Relaxed structures: In2Ga3Al3N8

In In2Ga3Al3N8, every Al atom was replaced by B, Sc or Sb. Each began in the structure of In2Ga3Al3N8, and the atoms and the lattice relaxed within its symmetry.

In2Ga3Al3N8 (Pm), relaxed in rSCAN (VASP):
{"group": "Pm", "cell": {"a": 5.601, "b": 3.233, "c": 10.593, "beta": 90.02}, "sites": [["Al", "1a", 0.6664, 0, 0.2637], ["Al", "1a", 0.9995, 0, 0.5021], ["Al", "1b", 0.1664, 0.5, 0.7375], ["Ga", "1a", 0.6688, 0, 0.7396], ["Ga", "1b", 0.1645, 0.5, 0.2636], ["Ga", "1b", 0.5004, 0.5, 0.5011], ["In", "1a", 0.0025, 0, 0.0008], ["In", "1b", 0.498, 0.5, 0.0034], ["N", "1a", 0.0077, 0, 0.6808], ["N", "1a", 0.6667, 0, 0.9205], ["N", "1a", 0.6746, 0, 0.4419], ["N", "1a", 0.9918, 0, 0.2059], ["N", "1b", 0.1584, 0.5, 0.4478], ["N", "1b", 0.1672, 0.5, 0.9138], ["N", "1b", 0.4942, 0.5, 0.6839], ["N", "1b", 0.5062, 0.5, 0.21]]}

In2Ga3B3N8 (Pm), unstable to distortion according to a learned potential, relaxed in PBEsol (VASP):
{"group": "Pm", "cell": {"a": 5.265, "b": 3.026, "c": 10.069, "beta": 90.02}, "sites": [["B", "1a", 0.6992, 0, 0.7226], ["B", "1a", 0.9999, 0, 0.4894], ["B", "1b", 0.1768, 0.5, 0.2704], ["Ga", "1a", 0.6606, 0, 0.2641], ["Ga", "1b", 0.1578, 0.5, 0.7261], ["Ga", "1b", 0.504, 0.5, 0.5062], ["In", "1a", 0.0031, 0, 0.0073], ["In", "1b", 0.4825, 0.5, 0.9817], ["N", "1a", 0.0193, 0, 0.3328], ["N", "1a", 0.6517, 0, 0.0797], ["N", "1a", 0.7183, 0, 0.5652], ["N", "1a", 0.9668, 0, 0.7926], ["N", "1b", 0.134, 0.5, 0.5404], ["N", "1b", 0.1637, 0.5, 0.1184], ["N", "1b", 0.4588, 0.5, 0.3193], ["N", "1b", 0.537, 0.5, 0.7673]]}

In2Ga3Sc3N8 (Pm), relaxed in PBEsol (VASP):
{"group": "Pm", "cell": {"a": 5.968, "b": 3.393, "c": 10.563, "beta": 90.36}, "sites": [["Ga", "1a", 0.6764, 0, 0.2606], ["Ga", "1b", 0.1747, 0.5, 0.7383], ["Ga", "1b", 0.5037, 0.5, 0.4965], ["In", "1a", 0.9987, 0, 0.9934], ["In", "1b", 0.4948, 0.5, 0.0079], ["N", "1a", 0.0076, 0, 0.7827], ["N", "1a", 0.65, 0, 0.5539], ["N", "1a", 0.6721, 0, 0.0736], ["N", "1a", 0.9898, 0, 0.3172], ["N", "1b", 0.1606, 0.5, 0.0691], ["N", "1b", 0.1888, 0.5, 0.5514], ["N", "1b", 0.4796, 0.5, 0.8026], ["N", "1b", 0.5186, 0.5, 0.3111], ["Sc", "1a", 0.6527, 0, 0.7474], ["Sc", "1a", 0.998, 0, 0.5129], ["Sc", "1b", 0.1671, 0.5, 0.265]]}

In2Ga3Sb3N8 (Pm), relaxed in PBEsol (VASP):
{"group": "Pm", "cell": {"a": 6.866, "b": 3.324, "c": 10.4, "beta": 91.38}, "sites": [["Ga", "1a", 0.7011, 0, 0.739], ["Ga", "1b", 0.2065, 0.5, 0.2626], ["Ga", "1b", 0.4811, 0.5, 0.5103], ["In", "1a", 0.989, 0, 0.0235], ["In", "1b", 0.4938, 0.5, 0.9769], ["N", "1a", 0.0822, 0, 0.2225], ["N", "1a", 0.5089, 0, 0.4235], ["N", "1a", 0.6852, 0, 0.931], ["N", "1a", 0.9866, 0, 0.6931], ["N", "1b", 0.1583, 0.5, 0.9429], ["N", "1b", 0.1829, 0.5, 0.4619], ["N", "1b", 0.4631, 0.5, 0.1852], ["N", "1b", 0.6057, 0.5, 0.6743], ["Sb", "1a", 0.6307, 0, 0.2517], ["Sb", "1a", 0.988, 0, 0.4744], ["Sb", "1b", 0.1702, 0.5, 0.7437]]}

In2Ga3Sb3N8 (Pm), relaxed in rSCAN (VASP):
{"group": "Pm", "cell": {"a": 6.919, "b": 3.323, "c": 10.426, "beta": 91.52}, "sites": [["Ga", "1a", 0.7017, 0, 0.7376], ["Ga", "1b", 0.2063, 0.5, 0.2615], ["Ga", "1b", 0.4803, 0.5, 0.5104], ["In", "1a", 0.9869, 0, 0.0242], ["In", "1b", 0.4941, 0.5, 0.9769], ["N", "1a", 0.085, 0, 0.2214], ["N", "1a", 0.5073, 0, 0.4227], ["N", "1a", 0.6833, 0, 0.93], ["N", "1a", 0.9894, 0, 0.6947], ["N", "1b", 0.1551, 0.5, 0.9436], ["N", "1b", 0.1825, 0.5, 0.4619], ["N", "1b", 0.4627, 0.5, 0.1851], ["N", "1b", 0.6118, 0.5, 0.6712], ["Sb", "1a", 0.6264, 0, 0.2528], ["Sb", "1a", 0.993, 0, 0.4753], ["Sb", "1b", 0.1677, 0.5, 0.747]]}

In2Ga3Sb3N8 (Pm), held on the lattice of In2Ga3Al3N8, relaxed in r2SCAN (VASP):
{"group": "Pm", "cell": {"a": 5.605, "b": 3.238, "c": 10.606, "beta": 90.02}, "sites": [["Ga", "1a", 0.6858, 0, 0.2691], ["Ga", "1b", 0.2069, 0.5, 0.7015], ["Ga", "1b", 0.5313, 0.5, 0.5167], ["In", "1a", 0.9427, 0, 0.9904], ["In", "1b", 0.466, 0.5, 0.0135], ["N", "1a", 0.0247, 0, 0.2952], ["N", "1a", 0.0314, 0, 0.7124], ["N", "1a", 0.5204, 0, 0.6144], ["N", "1a", 0.6229, 0, 0.0986], ["N", "1b", 0.1116, 0.5, 0.063], ["N", "1b", 0.1937, 0.5, 0.5076], ["N", "1b", 0.4652, 0.5, 0.8177], ["N", "1b", 0.6503, 0.5, 0.3576], ["Sb", "1a", 0.6863, 0, 0.7778], ["Sb", "1a", 0.9725, 0, 0.4966], ["Sb", "1b", 0.2216, 0.5, 0.2514]]}

In2Ga3Sb3N8 (Pm), held on the lattice of In2Ga3Al3N8, relaxed in PBEsol (VASP):
{"group": "Pm", "cell": {"a": 5.599, "b": 3.236, "c": 10.597, "beta": 90.02}, "sites": [["Ga", "1a", 0.6861, 0, 0.2683], ["Ga", "1b", 0.2059, 0.5, 0.7012], ["Ga", "1b", 0.5288, 0.5, 0.5166], ["In", "1a", 0.9434, 0, 0.9921], ["In", "1b", 0.4646, 0.5, 0.0123], ["N", "1a", 0.024, 0, 0.2943], ["N", "1a", 0.0326, 0, 0.7119], ["N", "1a", 0.5202, 0, 0.6135], ["N", "1a", 0.6203, 0, 0.0983], ["N", "1b", 0.1124, 0.5, 0.0649], ["N", "1b", 0.1929, 0.5, 0.506], ["N", "1b", 0.4641, 0.5, 0.817], ["N", "1b", 0.6562, 0.5, 0.3589], ["Sb", "1a", 0.6876, 0, 0.7783], ["Sb", "1a", 0.9677, 0, 0.4958], ["Sb", "1b", 0.2262, 0.5, 0.254]]}
